Relaxed structures: MnPtCuAl

The outermost plane of Al on both faces of a (110) film of MnPtCuAl was replaced by Ga, Cd or In. The film has 20 atoms in its cell. They relaxed, at the in-plane lattice that an earlier step gave it.

A (110) film of MnPtCuAl, about 11 Å thick, spin-polarized, relaxed in PBEsol:
20
Lattice="5.9952 0 0 0 4.2392 0 0 0 21.4784" pbc="T T F"
Mn 3.006 2.12 6.386
Al 5.937 2.12 6.492
Cu 1.464 0 6.6
Pt 4.529 0 6.617
Al 3.005 0 8.617
Pt 1.527 2.12 8.572
Cu 4.484 2.12 8.649
Mn 0.017 0 8.656
Cu 1.517 0 10.739
Pt 4.489 0 10.739
Al 0.042 2.12 10.739
Mn 2.97 2.12 10.739
Mn 0.017 0 12.823
Cu 4.484 2.12 12.829
Al 3.005 0 12.861
Pt 1.527 2.12 12.907
Cu 1.464 0 14.879
Pt 4.529 0 14.861
Al 5.937 2.12 14.987
Mn 3.006 2.12 15.093

A (110) film of MnPtCuAl, about 11 Å thick, spin-polarized, relaxed in r2SCAN:
20
Lattice="5.9952 0 0 0 4.2392 0 0 0 21.4784" pbc="T T F"
Mn 2.991 2.12 6.268
Al 5.952 2.12 6.435
Cu 1.43 0 6.538
Pt 4.558 0 6.543
Pt 1.541 2.12 8.539
Mn 0.011 0 8.645
Al 3.016 0 8.556
Cu 4.475 2.12 8.609
Cu 1.523 0 10.739
Pt 4.477 0 10.739
Al 0.034 2.12 10.739
Mn 2.971 2.12 10.739
Mn 0.011 0 12.834
Al 3.016 0 12.922
Pt 1.541 2.12 12.939
Cu 4.475 2.12 12.87
Cu 1.43 0 14.941
Pt 4.558 0 14.936
Al 5.952 2.12 15.044
Mn 2.991 2.12 15.21

A (110) film of MnPtCuAl, about 11 Å thick, with Ga for the outermost Al, spin-polarized, relaxed in PBEsol:
20
Lattice="5.9952 0 0 0 4.2392 0 0 0 21.7077" pbc="T T F"
Mn 3.001 2.12 6.515
Ga 5.96 2.12 6.529
Cu 1.44 0 6.709
Pt 4.519 0 6.739
Al 3.002 0 8.718
Pt 1.526 2.12 8.717
Cu 4.499 2.12 8.747
Mn 0.017 0 8.785
Cu 1.537 0 10.854
Pt 4.476 0 10.854
Al 0.03 2.12 10.854
Mn 2.983 2.12 10.854
Mn 0.017 0 12.923
Al 3.002 0 12.99
Pt 1.526 2.12 12.991
Cu 4.499 2.12 12.961
Cu 1.44 0 14.999
Pt 4.519 0 14.969
Mn 3.001 2.12 15.193
Ga 5.96 2.12 15.179

A (110) film of MnPtCuAl, about 11 Å thick, with Ga for the outermost Al, spin-polarized, relaxed in r2SCAN:
20
Lattice="5.9952 0 0 0 4.2392 0 0 0 21.7077" pbc="T T F"
Mn 2.985 2.12 6.407
Ga 5.98 2.12 6.453
Cu 1.404 0 6.64
Pt 4.545 0 6.661
Al 3.011 0 8.655
Pt 1.545 2.12 8.692
Cu 4.488 2.12 8.706
Mn 0.011 0 8.768
Cu 1.537 0 10.854
Pt 4.471 0 10.854
Al 0.023 2.12 10.854
Mn 2.986 2.12 10.854
Mn 0.011 0 12.939
Pt 1.545 2.12 13.016
Cu 4.488 2.12 13.002
Al 3.011 0 13.052
Pt 4.545 0 15.046
Cu 1.404 0 15.068
Mn 2.985 2.12 15.301
Ga 5.98 2.12 15.255

A (110) film of MnPtCuAl, about 11 Å thick, with Cd for the outermost Al, spin-polarized, relaxed in PBEsol:
20
Lattice="5.9952 0 0 0 4.2392 0 0 0 21.7077" pbc="T T F"
Cd 0.029 2.12 6.266
Mn 2.982 2.12 6.514
Cu 1.588 0 6.744
Pt 4.356 0 6.772
Mn 0.01 0 8.694
Pt 1.524 2.12 8.74
Cu 4.511 2.12 8.727
Al 2.989 0 8.828
Cu 1.432 0 10.854
Pt 4.548 0 10.854
Al 0.017 2.12 10.854
Mn 2.992 2.12 10.854
Al 2.989 0 12.88
Mn 0.01 0 13.013
Pt 1.524 2.12 12.967
Cu 4.511 2.12 12.981
Pt 4.356 0 14.936
Cu 1.588 0 14.963
Mn 2.982 2.12 15.194
Cd 0.029 2.12 15.442

A (110) film of MnPtCuAl, about 11 Å thick, with Cd for the outermost Al, spin-polarized, relaxed in r2SCAN:
20
Lattice="5.9952 0 0 0 4.2392 0 0 0 21.7077" pbc="T T F"
Cd 0.042 2.12 6.094
Mn 2.977 2.12 6.382
Cu 1.548 0 6.675
Pt 4.399 0 6.695
Mn 0.003 0 8.695
Al 2.999 0 8.749
Pt 1.523 2.12 8.687
Cu 4.501 2.12 8.688
Cu 1.467 0 10.854
Pt 4.516 0 10.854
Al 0.022 2.12 10.854
Mn 2.976 2.12 10.854
Mn 0.003 0 13.012
Al 2.999 0 12.958
Pt 1.523 2.12 13.02
Cu 4.501 2.12 13.02
Cu 1.548 0 15.033
Pt 4.399 0 15.012
Mn 2.977 2.12 15.326
Cd 0.042 2.12 15.614

A (110) film of MnPtCuAl, about 11 Å thick, with In for the outermost Al, spin-polarized, relaxed in PBEsol:
20
Lattice="5.9952 0 0 0 4.2392 0 0 0 21.7077" pbc="T T F"
In 0.02 2.12 6.237
Mn 2.973 2.12 6.497
Cu 1.578 0 6.718
Pt 4.388 0 6.75
Mn 0.01 0 8.725
Pt 1.52 2.12 8.736
Cu 4.503 2.12 8.712
Al 2.992 0 8.798
Cu 1.468 0 10.854
Pt 4.523 0 10.854
Al 0.015 2.12 10.854
Mn 2.992 2.12 10.854
Al 2.992 0 12.91
Mn 0.01 0 12.982
Pt 1.52 2.12 12.972
Cu 4.503 2.12 12.995
Cu 1.578 0 14.989
Pt 4.388 0 14.958
Mn 2.973 2.12 15.211
In 0.02 2.12 15.47

A (110) film of MnPtCuAl, about 11 Å thick, with In for the outermost Al, spin-polarized, relaxed in r2SCAN:
20
Lattice="5.9952 0 0 0 4.2392 0 0 0 21.7077" pbc="T T F"
In 0.029 2.12 6.12
Mn 2.97 2.12 6.389
Cu 1.538 0 6.663
Pt 4.423 0 6.685
Mn 0.005 0 8.725
Al 2.997 0 8.731
Pt 1.529 2.12 8.704
Cu 4.493 2.12 8.677
Cu 1.497 0 10.854
Pt 4.494 0 10.854
Al 0.014 2.12 10.854
Mn 2.989 2.12 10.854
Mn 0.005 0 12.983
Al 2.997 0 12.977
Pt 1.529 2.12 13.003
Cu 4.493 2.12 13.031
Cu 1.538 0 15.044
Pt 4.423 0 15.022
Mn 2.97 2.12 15.318
In 0.029 2.12 15.587
